Relaxed structures: Cs2KYBr6

Biaxial strain was applied to Cs2KYBr6 in the (001) plane. Positive strain is tensile. The atoms and the rest of the lattice relaxed, so that the only stress is the imposed one.

Cs2KYBr6 (Fm-3m), unstable to distortion according to a learned potential, relaxed in HSE06 (VASP):
{"group": "Fm-3m", "cell": {"a": 11.862}, "sites": [["Br", "24e", 0, 0, 0.2658], ["Cs", "8c", 0.25, 0.25, 0.25], ["K", "4a", 0, 0, 0], ["Y", "4b", 0, 0, 0.5]]}

Cs2KYBr6 (Fm-3m), unstable to distortion according to a learned potential, relaxed in PBEsol (GPAW):
{"group": "Fm-3m", "cell": {"a": 11.636}, "sites": [["Br", "24e", 0, 0, 0.2637], ["Cs", "8c", 0.25, 0.25, 0.25], ["K", "4a", 0, 0, 0], ["Y", "4b", 0, 0, 0.5]]}

Cs2KYBr6 (Fm-3m), unstable to distortion according to a learned potential, relaxed in r2SCAN (VASP):
{"group": "Fm-3m", "cell": {"a": 11.766}, "sites": [["Br", "24e", 0, 0, 0.264], ["Cs", "8c", 0.25, 0.25, 0.25], ["K", "4a", 0, 0, 0], ["Y", "4b", 0, 0, 0.5]]}

Cs2KYBr6 (Fm-3m), +1.2% biaxial strain in the (001) plane, relaxed in HSE06 (VASP):
{"group": "I4/mmm", "cell": {"a": 8.488, "c": 11.821}, "sites": [["Br", "4e", 0, 0, 0.2655], ["Br", "8h", 0.2326, 0.2326, 0.5], ["Cs", "4d", 0, 0.5, 0.25], ["K", "2a", 0, 0, 0], ["Y", "2b", 0, 0, 0.5]]}

Cs2KYBr6 (Fm-3m), +1.2% biaxial strain in the (001) plane, relaxed in PBEsol (GPAW):
{"group": "I4/mmm", "cell": {"a": 8.327, "c": 11.607}, "sites": [["Br", "4e", 0, 0, 0.2635], ["Br", "8h", 0.2348, 0.2348, 0.5], ["Cs", "4d", 0, 0.5, 0.25], ["K", "2a", 0, 0, 0], ["Y", "2b", 0, 0, 0.5]]}

Cs2KYBr6 (Fm-3m), +1.2% biaxial strain in the (001) plane, relaxed in r2SCAN (VASP):
{"group": "I4/mmm", "cell": {"a": 8.419, "c": 11.734}, "sites": [["Br", "4e", 0, 0, 0.2638], ["Br", "8h", 0.2346, 0.2346, 0.5], ["Cs", "4d", 0, 0.5, 0.25], ["K", "2a", 0, 0, 0], ["Y", "2b", 0, 0, 0.5]]}

Cs2KYBr6 (Fm-3m), +2.4% biaxial strain in the (001) plane, relaxed in HSE06 (VASP):
{"group": "I4/mmm", "cell": {"a": 8.588, "c": 11.788}, "sites": [["Br", "4e", 0, 0, 0.2652], ["Br", "8h", 0.2309, 0.2309, 0.5], ["Cs", "4d", 0, 0.5, 0.25], ["K", "2a", 0, 0, 0], ["Y", "2b", 0, 0, 0.5]]}

Cs2KYBr6 (Fm-3m), +2.4% biaxial strain in the (001) plane, relaxed in PBEsol (GPAW):
{"group": "I4/mmm", "cell": {"a": 8.425, "c": 11.581}, "sites": [["Br", "4e", 0, 0, 0.2634], ["Br", "8h", 0.2332, 0.2332, 0.5], ["Cs", "4d", 0, 0.5, 0.25], ["K", "2a", 0, 0, 0], ["Y", "2b", 0, 0, 0.5]]}

Cs2KYBr6 (Fm-3m), +2.4% biaxial strain in the (001) plane, relaxed in r2SCAN (VASP):
{"group": "I4/mmm", "cell": {"a": 8.519, "c": 11.705}, "sites": [["Br", "4e", 0, 0, 0.2637], ["Br", "8h", 0.233, 0.233, 0.5], ["Cs", "4d", 0, 0.5, 0.25], ["K", "2a", 0, 0, 0], ["Y", "2b", 0, 0, 0.5]]}

Cs2KYBr6 (Fm-3m), +3.6% biaxial strain in the (001) plane, relaxed in HSE06 (VASP):
{"group": "I4/mmm", "cell": {"a": 8.689, "c": 11.758}, "sites": [["Br", "4e", 0, 0, 0.2649], ["Br", "8h", 0.2291, 0.2291, 0.5], ["Cs", "4d", 0, 0.5, 0.25], ["K", "2a", 0, 0, 0], ["Y", "2b", 0, 0, 0.5]]}

Cs2KYBr6 (Fm-3m), +3.6% biaxial strain in the (001) plane, relaxed in PBEsol (GPAW):
{"group": "I4/mmm", "cell": {"a": 8.524, "c": 11.558}, "sites": [["Br", "4e", 0, 0, 0.2632], ["Br", "8h", 0.2314, 0.2314, 0.5], ["Cs", "4d", 0, 0.5, 0.25], ["K", "2a", 0, 0, 0], ["Y", "2b", 0, 0, 0.5]]}

Cs2KYBr6 (Fm-3m), +3.6% biaxial strain in the (001) plane, relaxed in r2SCAN (VASP):
{"group": "I4/mmm", "cell": {"a": 8.619, "c": 11.68}, "sites": [["Br", "4e", 0, 0, 0.2635], ["Br", "8h", 0.2313, 0.2313, 0.5], ["Cs", "4d", 0, 0.5, 0.25], ["K", "2a", 0, 0, 0], ["Y", "2b", 0, 0, 0.5]]}

Cs2KYBr6 (Fm-3m), +3.6% biaxial strain in the (001) plane, other dimensions held, relaxed in HSE06 (VASP):
{"group": "I4/mmm", "cell": {"a": 8.689, "c": 11.861}, "sites": [["Br", "4e", 0, 0, 0.266], ["Br", "8h", 0.229, 0.229, 0.5], ["Cs", "4d", 0, 0.5, 0.25], ["K", "2a", 0, 0, 0], ["Y", "2b", 0, 0, 0.5]]}

Cs2KYBr6 (Fm-3m), +3.6% biaxial strain in the (001) plane, other dimensions held, relaxed in PBEsol (GPAW):
{"group": "I4/mmm", "cell": {"a": 8.524, "c": 11.636}, "sites": [["Br", "4e", 0, 0, 0.264], ["Br", "8h", 0.2314, 0.2314, 0.5], ["Cs", "4d", 0, 0.5, 0.25], ["K", "2a", 0, 0, 0], ["Y", "2b", 0, 0, 0.5]]}

Cs2KYBr6 (Fm-3m), +3.6% biaxial strain in the (001) plane, other dimensions held, relaxed in r2SCAN (VASP):
{"group": "I4/mmm", "cell": {"a": 8.619, "c": 11.766}, "sites": [["Br", "4e", 0, 0, 0.2643], ["Br", "8h", 0.2312, 0.2312, 0.5], ["Cs", "4d", 0, 0.5, 0.25], ["K", "2a", 0, 0, 0], ["Y", "2b", 0, 0, 0.5]]}
